Cubic Cu3PSe4 from first principles

This crystal was modelled from Cu3AsSe4 (P-43m) by replacing As by P.

How was it computed?
We optimised the atoms and lattice with plane-wave r2SCAN in VASP, keeping the symmetry. For comparison we relaxed it with PBEsol (VASP).

Computing times, on virtual CPUs of a shared Intel Xeon server
Method | k-points | One run
r2SCAN (VASP) | 6×6×6 | 3.9 min on 1 CPU
PBEsol (VASP) | 6×6×6 | 58 s on 1 CPU
TPSS (VASP) | 6×6×6 | 3.2 min on 2 CPUs
TM (VASP) | 6×6×6 | 2.3 min on 2 CPUs
HSE06 (VASP) | 4×4×4 | 4.8 min on 16 CPUs
HSE12s (VASP) | 4×4×4 | 5.1 min on 16 CPUs
One run is the wall time to compute the 8-atom cell from scratch, at fixed geometry with those k-points, plus any analysis of its bands, orbitals and charges, which differs between methods.

The formation energy's elemental references include orthorhombic P. The thermal expansion is from quasi-harmonic theory to first order, for the perfect crystal. Against 74 measured crystals, r2SCAN's mean coefficient was typically 10% off, and one time in ten 30% or more. PBEsol's was no worse, at 9% and 21%. The phonons were computed in supercells, with k-meshes of their own and a smearing of 0.3 eV. The learned potential's expansion is only a rough guide: typically 10% off PBEsol's, and at times a third or more. A metal's electrons add a small part, which the learned potential leaves out. The heat capacity is that of harmonic phonons and any free electrons at the static lattice, with the work of expansion. Against 65 measured crystals, the heat capacity in r2SCAN or PBEsol was typically 1.5% off, and one time in ten 5% or more.

Where are the atoms?
The crystal is cubic (P-43m). Its primitive cell in JSON:
{"lattice_angstrom": [[5.476, 0.0, 0.0], [0.0, 5.476, 0.0], [0.0, 0.0, 5.476]], "species": ["Cu", "Cu", "Cu", "P", "Se", "Se", "Se", "Se"], "fractional": [[0.0, 0.5, 0.5], [0.5, 0.0, 0.5], [0.5, 0.5, 0.0], [0.0, 0.0, 0.0], [0.2452, 0.2452, 0.2452], [0.2452, 0.7548, 0.7548], [0.7548, 0.7548, 0.2452], [0.7548, 0.2452, 0.7548]]}

What does the calculation predict?
Property | Method and value
Formation energy (eV/atom) | r2SCAN gives −0.176, PBEsol gives −0.114
Volume per atom (Å³) | r2SCAN gives 20.53, PBEsol gives 20.21
Mean linear thermal expansion coefficient at 300 K (10⁻⁶/K) | r2SCAN gives 11.6, PBEsol gives 9.2
Heat capacity at constant pressure at 300 K (J/(K·mol of atoms)) | r2SCAN gives 24.1, PBEsol gives 23.9

It has no band gap in r2SCAN, and the states at the Fermi level are mainly Cu d and Se p. Local-orbital PBEsol in the program SIESTA disagrees on the formation energy, giving 0.012 eV/atom.

What has been measured?
A sample of this composition has been made, with a cell that fits Pmn21 (quoted by Shen et al., 2024).

What is known of its stability?
At 0 K, r2SCAN finds no imaginary vibration at the zone centre.